Relaxed structures from a DFT study of interstitial Ti in GeO2 (P3121)

They can include metastable forms and reference structures, such as a clean host or a free molecule. Learned potentials proposed many of the starting structures, and made any amorphous part.

A periodic cell (Ge24O48Ti, charge +1, net moment 1 μB), relaxed in HSE06:
73
Lattice="-4.9875 -8.6387 0 -9.9751 0 0 0 0 -11.3487" pbc="T T T"
Ge -6.084 -2.026 -11.261
Ge -8.627 -6.159 -11.249
Ge -1.067 -1.822 -11.232
O -6.782 -0.492 -10.866
O -4.267 -4.739 -10.835
O -1.792 -0.313 -10.766
O -9.208 -4.617 -10.737
O -13.745 -7.361 -10.028
O -8.856 -7.294 -9.954
O -11.206 -2.906 -9.893
O -6.204 -3.005 -9.828
Ge -7.727 -0.015 -9.489
Ge -7.809 -8.578 -9.417
Ge -5.207 -4.363 -9.418
Ge -10.209 -4.227 -9.371
O -6.229 -5.649 -8.868
O -11.254 -5.539 -8.915
O -8.748 -1.285 -8.878
O -3.852 -1.256 -8.939
O -11.69 -8.211 -8.146
O -4.144 -3.96 -8.097
O -6.829 -8.212 -8.025
O -9.219 -3.866 -7.983
Ge -3.562 -2.391 -7.658
Ge -11.072 -6.68 -7.619
Ge -6.104 -6.726 -7.511
Ge -8.605 -2.322 -7.485
O -1.888 -2.478 -7.231
O -9.42 -6.874 -7.112
O -4.463 -7.055 -7.03
O -6.965 -2.58 -6.95
O -11.909 -6.12 -6.189
O -4.333 -1.869 -6.173
O -6.924 -6.069 -6.113
O -9.465 -1.707 -6.091
Ge -13.531 -6.446 -5.683
Ge -8.601 -6.276 -5.704
Ge -5.981 -1.919 -5.699
Ge -1.188 -1.918 -5.745
O -4.233 -4.921 -5.167
O -1.795 -0.4 -5.156
O -9.138 -4.73 -5.098
O -6.44 -0.349 -5.149
O -11.499 -3.194 -4.593
O -13.626 -7.487 -4.288
O -8.818 -7.338 -4.341
O -6.088 -3.029 -4.28
Ge -10.392 -4.357 -3.937
Ge -7.761 -8.593 -3.784
Ge -4.997 -4.35 -3.764
Ge -7.443 -0.001 -3.765
O -11.33 -5.657 -3.305
O -8.195 -1.479 -3.258
O -3.753 -1.255 -3.184
O -6.353 -5.245 -3.027
Ti -7.509 -3.262 -2.79
O -9.483 -3.562 -2.671
Ge -10.045 -1.61 -2.533
O -11.525 -8.201 -2.358
O -6.831 -7.998 -2.432
O -4.004 -3.889 -2.441
Ge -11.052 -6.611 -1.866
Ge -6.185 -6.537 -1.794
Ge -3.579 -2.312 -1.806
O -4.507 -6.801 -1.44
O -9.386 -6.638 -1.397
O -1.954 -2.525 -1.259
O -6.775 -2.919 -1.223
O -9.571 -1.533 -0.737
O -11.953 -6.024 -0.505
O -6.957 -5.969 -0.357
O -4.454 -1.705 -0.446
Ge -3.627 -6.261 -0.02

A periodic cell (Ge24O48Ti), relaxed in HSE06:
73
Lattice="-4.9875 -8.6387 0 -9.9751 0 0 0 0 -11.3487" pbc="T T T"
Ge -4.146 -6.279 -11.174
O -9.721 -5.132 -10.87
O -1.764 -0.359 -10.815
O -6.645 -0.462 -10.749
Ti -11.581 -4.671 -10.295
O -3.196 -3.908 -10.269
O -5.939 -3.174 -10.199
O -10.696 -2.961 -10.238
Ge -8.727 -3.543 -10.128
O -13.868 -7.58 -10.005
O -8.846 -7.492 -9.943
Ge -4.861 -4.423 -9.605
Ge -7.714 -0.062 -9.434
Ge -2.747 -0.06 -9.392
O -6.158 -5.583 -9.048
O -8.637 -1.43 -8.89
O -3.701 -1.405 -8.888
O -11.558 -5.574 -8.791
O -8.968 -3.951 -8.328
O -6.755 -8.17 -8.069
O -11.769 -8.228 -8.043
O -4.406 -3.966 -7.934
Ge -6.146 -6.587 -7.644
Ge -11.218 -6.681 -7.492
Ge -8.537 -2.505 -7.484
Ge -3.656 -2.47 -7.506
O -9.545 -6.843 -7.092
O -4.522 -6.849 -7.066
O -2.002 -2.726 -7.02
O -6.904 -2.565 -6.926
O -7.033 -5.973 -6.26
O -9.474 -1.851 -6.187
O -12.013 -6.086 -6.064
O -4.427 -1.685 -6.143
Ge -8.653 -6.265 -5.715
Ge -3.722 -6.238 -5.659
Ge -11.115 -2.05 -5.673
Ge -6.055 -1.891 -5.576
O -1.703 -0.474 -5.202
O -9.294 -4.785 -5.064
O -4.258 -4.706 -5.054
O -6.637 -0.327 -5.064
O -13.897 -7.378 -4.356
O -8.779 -7.404 -4.402
O -11.27 -3.053 -4.254
O -6.237 -2.96 -4.21
Ge -2.779 -0.076 -3.902
Ge -12.809 -8.615 -3.834
Ge -10.26 -4.343 -3.683
Ge -5.275 -4.306 -3.7
O -8.713 -1.418 -3.472
O -3.741 -1.431 -3.396
O -6.353 -5.599 -3.265
O -11.355 -5.556 -3.073
O -6.883 -8.274 -2.462
O -12.1 -8.157 -2.31
O -9.248 -3.876 -2.333
O -4.303 -3.923 -2.29
Ge -8.563 -2.307 -1.988
Ge -6.3 -6.727 -1.94
Ge -3.601 -2.365 -1.936
Ge -11.381 -6.691 -1.758
O -4.693 -6.978 -1.351
O -1.969 -2.613 -1.374
O -6.936 -2.513 -1.432
O -9.773 -7.191 -1.335
O -9.47 -1.405 -0.793
O -4.435 -1.55 -0.654
O -7.259 -6.107 -0.614
O -12.257 -5.994 -0.347
Ge -6.018 -1.94 -0.055
Ge -1.058 -1.77 -0.143
Ge -8.834 -6.539 -0.032

A periodic cell (Ge24O48Ti, charge +4), relaxed in DD-RSH-CAM:
73
Lattice="-4.9875 -8.6387 0 -9.9751 0 0 0 0 -11.3487" pbc="T T T"
Ge -3.938 -6.36 -11.294
Ge -8.452 -6.151 -11.304
O -1.875 -0.472 -10.905
O -4.322 -4.791 -10.787
O -8.867 -4.604 -10.759
O -6.259 -0.334 -10.806
Ti -10.857 -7.412 -10.387
O -11.112 -2.993 -10.085
O -14.183 -7.435 -9.985
O -8.852 -7.404 -10.043
O -6.213 -2.943 -9.981
Ge -9.961 -4.096 -9.527
Ge -2.741 -0.097 -9.495
Ge -5.237 -4.228 -9.423
O -10.776 -5.634 -9.144
O -6.282 -5.496 -8.881
O -3.774 -1.271 -8.848
Ge -13.576 -8.046 -8.534
O -11.835 -7.663 -8.526
O -8.774 -1.065 -8.497
O -6.693 -8.142 -8.264
O -4.168 -3.887 -8.132
O -9.183 -3.773 -8.057
Ge -6.243 -6.633 -7.622
Ge -10.987 -6.4 -7.564
Ge -3.575 -2.389 -7.526
Ge -8.566 -2.343 -7.335
O -4.439 -7.032 -7.239
O -1.939 -2.595 -7.058
O -9.486 -6.871 -6.96
O -6.927 -2.597 -6.965
O -12.072 -5.838 -6.4
O -6.972 -6.172 -6.166
O -4.423 -1.79 -6.166
O -9.459 -1.819 -5.983
Ge -3.618 -6.253 -5.732
Ge -8.591 -6.324 -5.555
Ge -11.127 -2.021 -5.631
Ge -6.031 -1.992 -5.621
O -4.432 -4.847 -5.295
O -6.683 -0.455 -5.188
O -1.799 -0.499 -5.186
O -9.274 -4.843 -5.047
O -13.625 -7.369 -4.465
O -11.271 -3.091 -4.295
O -6.198 -3.034 -4.272
O -8.728 -7.413 -4.249
Ge -7.667 -0.026 -3.851
Ge -5.245 -4.378 -3.825
Ge -2.755 -0.121 -3.819
Ge -10.177 -4.258 -3.697
O -6.252 -5.677 -3.323
O -3.755 -1.389 -3.267
O -8.696 -1.236 -3.247
O -11.239 -5.459 -3.017
O -6.748 -8.31 -2.479
O -11.707 -8.146 -2.488
O -4.175 -4.019 -2.528
O -9.154 -3.82 -2.395
Ge -6.108 -6.8 -2.051
Ge -3.566 -2.508 -1.979
Ge -11.275 -6.651 -1.85
Ge -8.593 -2.274 -1.886
O -4.501 -6.921 -1.442
O -1.949 -2.688 -1.424
O -6.979 -2.446 -1.335
O -9.886 -6.83 -0.757
O -6.937 -6.207 -0.633
O -4.376 -1.919 -0.57
O -9.496 -1.645 -0.566
O -12.146 -6.487 -0.245
Ge -1.144 -1.934 -0.116
Ge -5.987 -2.002 -0.041

A periodic cell (Ge24O48Ti, charge +3, net moment 1 μB), relaxed in DD-RSH-CAM:
73
Lattice="-4.9875 -8.6387 0 -9.9751 0 0 0 0 -11.3487" pbc="T T T"
Ge -3.882 -6.377 -11.293
Ge -6.095 -2.029 -11.319
O -9.027 -4.412 -10.85
O -6.735 -0.448 -10.811
O -1.777 -0.405 -10.822
O -4.298 -4.833 -10.736
Ti -10.547 -7.302 -10.402
O -13.968 -7.543 -10.031
O -8.865 -7.549 -9.99
O -11.165 -2.957 -9.978
O -6.162 -2.986 -9.916
Ge -10.038 -4.126 -9.487
Ge -7.888 -0.09 -9.496
Ge -5.216 -4.314 -9.356
Ge -2.729 -0.061 -9.433
O -10.858 -5.642 -9.143
O -6.258 -5.576 -8.873
O -3.617 -1.427 -8.9
O -8.674 -1.386 -8.802
O -11.571 -7.907 -8.637
O -6.767 -8.187 -8.112
O -4.16 -3.942 -8.06
O -9.191 -3.89 -8.033
Ge -6.169 -6.685 -7.564
Ge -11.058 -6.56 -7.617
Ge -3.515 -2.444 -7.518
Ge -8.526 -2.429 -7.423
O -9.532 -6.913 -6.977
O -4.549 -6.941 -7.047
O -6.892 -2.624 -7.001
O -1.915 -2.701 -6.933
O -12.056 -6.011 -6.383
O -7.036 -6.081 -6.209
O -4.399 -1.762 -6.208
O -9.41 -1.78 -6.115
Ge -3.662 -6.297 -5.735
Ge -5.998 -2.001 -5.664
Ge -8.611 -6.351 -5.628
Ge -11.044 -1.982 -5.624
O -6.682 -0.486 -5.209
O -4.134 -4.763 -5.147
O -1.738 -0.486 -5.145
O -9.234 -4.86 -5.002
O -13.634 -7.388 -4.397
O -8.738 -7.417 -4.288
O -6.139 -3.028 -4.301
O -11.056 -2.945 -4.17
Ge -7.692 -0.075 -3.896
Ge -5.148 -4.342 -3.829
Ge -2.74 -0.09 -3.813
Ge -10.243 -4.358 -3.741
O -6.153 -5.686 -3.469
O -8.636 -1.403 -3.298
O -3.716 -1.382 -3.266
O -11.375 -5.478 -3.118
O -11.749 -8.219 -2.506
O -6.779 -8.228 -2.464
O -4.268 -3.937 -2.401
O -9.171 -4.022 -2.24
Ge -6.159 -6.69 -2.088
Ge -11.366 -6.681 -1.919
Ge -3.646 -2.418 -1.902
Ge -8.611 -2.281 -1.85
O -4.609 -6.898 -1.388
O -2.056 -2.658 -1.291
O -7.079 -2.675 -1.225
O -9.812 -6.603 -1.089
O -7.131 -5.82 -0.944
Ge -8.709 -5.262 -0.925
O -9.565 -1.665 -0.592
O -4.551 -1.708 -0.603
O -12.143 -6.42 -0.365
Ge -1.2 -1.91 -0.008

A periodic cell (Ge24O48Ti, charge +2), relaxed in DD-RSH-CAM:
73
Lattice="-4.9875 -8.6387 0 -9.9751 0 0 0 0 -11.3487" pbc="T T T"
Ge -6.102 -2.095 -11.272
Ge -8.684 -6.247 -11.226
Ge -1.116 -1.871 -11.165
O -6.805 -0.603 -10.856
O -4.273 -4.834 -10.81
O -9.283 -4.736 -10.714
O -1.85 -0.404 -10.705
O -13.75 -7.469 -10.112
O -8.856 -7.37 -9.947
O -6.211 -3.125 -9.917
O -11.212 -2.988 -9.896
Ge -7.743 -0.073 -9.512
Ge -7.849 -8.635 -9.374
Ge -5.208 -4.431 -9.428
Ge -10.238 -4.298 -9.358
O -6.199 -5.707 -8.87
O -11.287 -5.559 -8.871
O -8.726 -1.329 -8.873
O -3.848 -1.311 -8.877
O -11.734 -8.213 -8.2
O -4.184 -3.981 -8.125
O -6.874 -8.229 -8.022
O -9.247 -3.883 -8.019
Ge -11.144 -6.717 -7.617
Ge -3.591 -2.46 -7.629
Ge -6.141 -6.767 -7.526
Ge -8.635 -2.368 -7.509
O -1.951 -2.55 -7.158
O -9.516 -6.898 -7.104
O -4.537 -7.088 -7.003
O -7.027 -2.627 -6.931
O -11.998 -6.203 -6.203
O -6.993 -6.122 -6.173
O -4.394 -2.02 -6.157
O -9.502 -1.772 -6.139
Ge -8.64 -6.327 -5.756
Ge -13.593 -6.523 -5.682
Ge -6.025 -2 -5.716
Ge -1.187 -1.976 -5.739
O -6.433 -0.444 -5.157
O -4.299 -5.05 -5.093
O -9.155 -4.807 -5.119
O -1.791 -0.499 -5.116
O -11.368 -3.186 -4.512
O -8.814 -7.386 -4.41
O -13.613 -7.602 -4.334
O -6.13 -3.081 -4.262
Ge -10.329 -4.411 -3.938
Ge -7.765 -8.593 -3.821
Ge -7.409 -0.042 -3.808
Ge -5.009 -4.369 -3.744
O -8.077 -1.564 -3.276
O -11.257 -5.647 -3.242
O -3.713 -1.218 -3.142
O -6.387 -5.134 -2.937
Ti -7.537 -3.231 -2.809
O -9.314 -3.674 -2.683
O -6.771 -7.939 -2.565
O -4.005 -3.843 -2.488
O -11.563 -8.203 -2.408
Ge -10.092 -1.609 -2.407
Ge -11.075 -6.66 -1.855
Ge -6.24 -6.516 -1.797
Ge -3.575 -2.309 -1.828
O -4.586 -6.761 -1.444
O -9.45 -6.746 -1.337
O -6.871 -2.895 -1.28
O -1.948 -2.445 -1.278
O -9.631 -1.587 -0.685
O -12.022 -6.097 -0.552
O -4.509 -1.812 -0.492
O -7.054 -6.029 -0.389
Ge -3.663 -6.325 -0.037

A periodic cell (Ge24O48Ti, charge +1, net moment 1 μB), relaxed in DD-RSH-CAM:
73
Lattice="-4.9875 -8.6387 0 -9.9751 0 0 0 0 -11.3487" pbc="T T T"
Ge -6.06 -2.044 -11.251
Ge -11.042 -1.853 -11.259
Ge -8.636 -6.188 -11.246
O -4.264 -4.795 -10.796
O -6.777 -0.55 -10.833
O -1.786 -0.377 -10.755
O -9.198 -4.68 -10.689
O -13.71 -7.407 -10.078
O -8.806 -7.336 -9.99
O -11.114 -2.901 -9.911
O -6.133 -3.02 -9.841
Ge -7.707 -0.024 -9.494
Ge -7.789 -8.604 -9.435
Ge -5.171 -4.366 -9.404
Ge -10.182 -4.225 -9.362
O -11.228 -5.497 -8.882
O -3.821 -1.247 -8.917
O -6.174 -5.629 -8.837
O -8.695 -1.263 -8.834
O -11.694 -8.15 -8.191
O -6.839 -8.173 -8.069
O -4.118 -3.925 -8.118
O -9.214 -3.827 -7.998
Ge -3.573 -2.374 -7.651
Ge -11.104 -6.651 -7.622
Ge -6.13 -6.72 -7.517
Ge -8.61 -2.312 -7.479
O -1.923 -2.427 -7.216
O -9.488 -6.853 -7.087
O -4.527 -7.038 -6.984
O -7.004 -2.566 -6.907
O -11.98 -6.132 -6.226
O -6.988 -6.095 -6.159
O -4.383 -1.907 -6.194
O -9.493 -1.733 -6.112
Ge -1.191 -1.93 -5.751
Ge -13.567 -6.446 -5.681
Ge -8.629 -6.31 -5.712
Ge -5.999 -1.938 -5.687
O -4.263 -4.963 -5.117
O -9.159 -4.798 -5.082
O -6.464 -0.406 -5.108
O -1.806 -0.449 -5.146
O -11.459 -3.225 -4.648
O -8.797 -7.395 -4.393
O -13.592 -7.496 -4.316
O -6.083 -3.029 -4.276
Ge -10.376 -4.349 -3.95
Ge -12.431 -8.627 -3.758
Ge -7.732 -8.595 -3.792
Ge -5 -4.327 -3.751
O -11.288 -5.612 -3.265
O -8.194 -1.429 -3.187
O -3.683 -1.227 -3.132
O -6.329 -5.185 -2.983
Ti -7.491 -3.235 -2.764
O -9.457 -3.514 -2.739
Ge -9.998 -1.604 -2.561
O -6.812 -7.909 -2.512
O -4.021 -3.828 -2.464
O -11.533 -8.143 -2.394
Ge -11.066 -6.589 -1.863
Ge -6.195 -6.501 -1.802
Ge -3.568 -2.3 -1.793
O -4.548 -6.762 -1.417
O -9.435 -6.631 -1.356
O -6.762 -2.901 -1.2
O -1.991 -2.565 -1.21
O -9.6 -1.567 -0.784
O -12 -6.043 -0.539
O -4.467 -1.716 -0.463
O -7.004 -5.987 -0.396
Ge -3.639 -6.282 -0.021

A periodic cell (Ge24O48Ti), relaxed in DD-RSH-CAM:
73
Lattice="-4.9875 -8.6387 0 -9.9751 0 0 0 0 -11.3487" pbc="T T T"
Ge -4.122 -6.296 -11.145
O -9.686 -5.153 -10.809
O -1.754 -0.421 -10.77
O -6.641 -0.544 -10.703
Ti -11.576 -4.691 -10.288
O -5.867 -3.228 -10.276
O -10.674 -3.005 -10.296
O -3.16 -3.923 -10.233
O -13.801 -7.617 -10.057
Ge -8.753 -3.578 -10.141
O -8.807 -7.526 -9.98
Ge -4.825 -4.431 -9.609
Ge -7.695 -0.09 -9.428
Ge -2.73 -0.063 -9.388
O -6.11 -5.556 -9.026
O -8.638 -1.396 -8.85
O -11.542 -5.588 -8.8
O -3.658 -1.381 -8.844
O -8.977 -3.911 -8.363
O -11.776 -8.198 -8.069
O -6.763 -8.109 -8.104
O -4.409 -3.92 -7.97
Ge -6.168 -6.556 -7.647
Ge -11.241 -6.674 -7.504
Ge -8.554 -2.494 -7.5
Ge -3.673 -2.457 -7.5
O -9.6 -6.813 -7.062
O -4.581 -6.821 -7.036
O -2.058 -2.719 -6.971
O -6.961 -2.539 -6.89
O -7.096 -5.97 -6.31
O -9.52 -1.918 -6.215
O -4.478 -1.707 -6.17
O -12.067 -6.112 -6.109
Ge -8.674 -6.276 -5.721
Ge -3.741 -6.261 -5.662
Ge -11.128 -2.077 -5.667
Ge -6.074 -1.899 -5.577
O -1.686 -0.521 -5.178
O -9.308 -4.846 -5.014
O -4.272 -4.762 -5.032
O -6.633 -0.363 -5.024
O -8.723 -7.435 -4.452
O -13.863 -7.411 -4.394
O -11.237 -3.076 -4.269
O -6.189 -2.971 -4.236
Ge -2.737 -0.068 -3.908
Ge -12.792 -8.612 -3.827
Ge -10.249 -4.339 -3.67
Ge -5.252 -4.297 -3.703
O -8.672 -1.394 -3.44
O -3.683 -1.394 -3.376
O -6.304 -5.563 -3.217
O -11.323 -5.519 -3.021
O -6.854 -8.213 -2.505
O -9.253 -3.829 -2.354
O -12.123 -8.084 -2.33
O -4.281 -3.87 -2.338
Ge -8.572 -2.289 -1.984
Ge -6.292 -6.701 -1.931
Ge -3.606 -2.337 -1.947
Ge -11.395 -6.663 -1.746
O -2.006 -2.57 -1.353
O -6.968 -2.478 -1.423
O -9.824 -7.153 -1.284
O -4.717 -6.928 -1.302
O -9.508 -1.426 -0.82
O -4.482 -1.559 -0.703
O -7.299 -6.143 -0.645
O -12.258 -5.98 -0.34
Ge -6.023 -1.974 -0.068
Ge -1.06 -1.79 -0.144
Ge -8.84 -6.547 -0.022

A periodic cell (Ge24O48Ti, charge +3, atomic moments summing to 0.9 μB), relaxed in r2SCAN:
73
Lattice="-4.9875 -8.6387 0 -9.9751 0 0 0 0 -11.3487" pbc="T T T"
Ge -13.527 -6.265 -11.322
Ge -8.462 -6.272 -11.329
Ge -6.073 -1.997 -11.295
O -9.191 -4.697 -10.972
O -4.235 -4.708 -10.885
O -1.709 -0.343 -10.864
O -6.711 -0.426 -10.767
O -11.251 -3.012 -9.995
O -8.736 -7.272 -9.904
O -6.3 -3.029 -9.877
O -13.665 -7.242 -9.833
Ge -10.243 -4.391 -9.597
Ge -5.278 -4.422 -9.494
Ge -2.74 -0.01 -9.47
Ge -7.771 -0.03 -9.443
O -3.802 -1.38 -9.146
O -11.238 -5.756 -9.045
O -6.3 -5.762 -9.003
O -8.933 -1.221 -8.884
O -9.269 -4.012 -8.141
O -4.294 -4.027 -8.075
O -6.783 -8.344 -8.002
O -11.663 -8.365 -7.921
Ge -3.66 -2.433 -7.745
Ge -6.111 -6.773 -7.57
Ge -8.862 -2.408 -7.612
Ge -11.066 -6.61 -7.537
O -2.027 -2.644 -7.134
O -9.465 -7.054 -6.993
O -4.445 -7.029 -7.04
O -7.259 -2.392 -6.774
Ge -6.178 -0.986 -6.567
O -4.548 -1.543 -6.478
O -6.944 -5.989 -6.201
O -11.946 -5.914 -6.2
O -9.605 -2.023 -6.016
Ge -8.566 -6.338 -5.65
Ge -3.65 -6.199 -5.703
Ge -1.392 -2.004 -5.636
O -9.267 -4.719 -5.209
O -4.259 -4.634 -5.228
O -6.512 -0.022 -5.169
O -1.838 -0.396 -5.138
Ti -8.061 -2.979 -4.71
O -13.731 -7.22 -4.251
O -11.552 -3.156 -4.303
O -6.351 -3.141 -4.269
O -8.763 -7.258 -4.177
Ge -12.566 -8.429 -3.78
Ge -10.439 -4.416 -3.834
Ge -5.219 -4.397 -3.769
Ge -7.769 -8.632 -3.679
O -8.452 -1.331 -3.464
O -6.197 -5.788 -3.31
O -3.837 -1.335 -3.28
O -11.269 -5.771 -3.188
O -9.058 -3.668 -2.925
O -4.237 -4.002 -2.372
O -6.671 -8.35 -2.33
O -11.673 -8.304 -2.28
Ge -6 -6.785 -1.863
Ge -3.631 -2.422 -1.905
Ge -8.556 -2.27 -1.889
Ge -10.986 -6.773 -1.739
O -9.289 -6.967 -1.388
O -4.329 -7.049 -1.352
O -1.938 -2.657 -1.448
O -6.951 -2.66 -1.341
O -9.472 -1.627 -0.57
O -6.801 -6.022 -0.48
O -4.431 -1.735 -0.488
O -11.829 -6.029 -0.392
Ge -1.171 -1.925 -0.044

A periodic cell (Ge24O48Ti, charge +1, atomic moments summing to 0.9 μB), relaxed in r2SCAN:
73
Lattice="-4.9875 -8.6387 0 -9.9751 0 0 0 0 -11.3487" pbc="T T T"
Ge -8.747 -6.514 -11.331
Ge -3.784 -6.452 -11.34
Ge -6.04 -1.912 -11.346
O -1.737 -0.262 -10.891
O -9.678 -5.103 -10.846
O -6.69 -0.377 -10.784
O -3.875 -4.796 -10.624
Ti -11.56 -4.802 -10.366
O -10.819 -2.942 -10.191
Ge -8.83 -3.451 -10.102
O -13.891 -7.533 -9.977
O -6.051 -3.002 -9.95
O -8.867 -7.503 -9.887
Ge -5.084 -4.327 -9.354
Ge -7.707 -0.054 -9.372
Ge -2.713 -0.09 -9.422
O -6.163 -5.679 -9.031
O -3.581 -1.554 -8.994
O -8.7 -1.404 -8.857
O -11.634 -5.658 -8.808
O -9.004 -3.954 -8.294
O -11.711 -8.294 -7.977
O -6.722 -8.285 -8.03
O -4.181 -3.999 -7.888
Ge -6.084 -6.708 -7.583
Ge -11.157 -6.693 -7.475
Ge -3.496 -2.43 -7.458
Ge -8.507 -2.509 -7.439
O -9.451 -6.862 -7.109
O -4.409 -6.913 -7.084
O -1.829 -2.691 -6.991
O -6.802 -2.63 -7.01
O -6.929 -5.993 -6.207
O -9.337 -1.749 -6.09
O -4.333 -1.617 -6.137
O -11.919 -6.042 -6.023
Ge -8.598 -6.234 -5.7
Ge -3.65 -6.231 -5.642
Ge -11.008 -1.974 -5.59
Ge -6.002 -1.886 -5.628
O -1.669 -0.388 -5.163
O -6.645 -0.306 -5.181
O -9.208 -4.678 -5.135
O -4.271 -4.674 -5.114
O -13.861 -7.346 -4.29
O -8.794 -7.336 -4.328
O -11.247 -3.008 -4.178
O -6.241 -2.912 -4.209
Ge -7.803 -0.035 -3.882
Ge -2.779 -0.038 -3.843
Ge -10.195 -4.337 -3.707
Ge -5.293 -4.309 -3.725
O -8.742 -1.459 -3.469
O -3.789 -1.398 -3.358
O -6.419 -5.597 -3.289
O -11.263 -5.654 -3.209
O -11.937 -8.323 -2.365
O -6.846 -8.288 -2.378
O -4.3 -3.978 -2.293
O -9.213 -3.945 -2.282
Ge -8.536 -2.342 -1.959
Ge -11.138 -6.839 -1.927
Ge -6.307 -6.685 -1.911
Ge -3.617 -2.398 -1.919
O -9.515 -7.233 -1.404
O -4.615 -6.872 -1.442
O -6.885 -2.587 -1.396
O -1.976 -2.713 -1.333
O -9.435 -1.38 -0.768
O -12.046 -6.169 -0.495
O -7.122 -6.036 -0.481
O -4.384 -1.643 -0.517
Ge -1.061 -1.757 -0.147
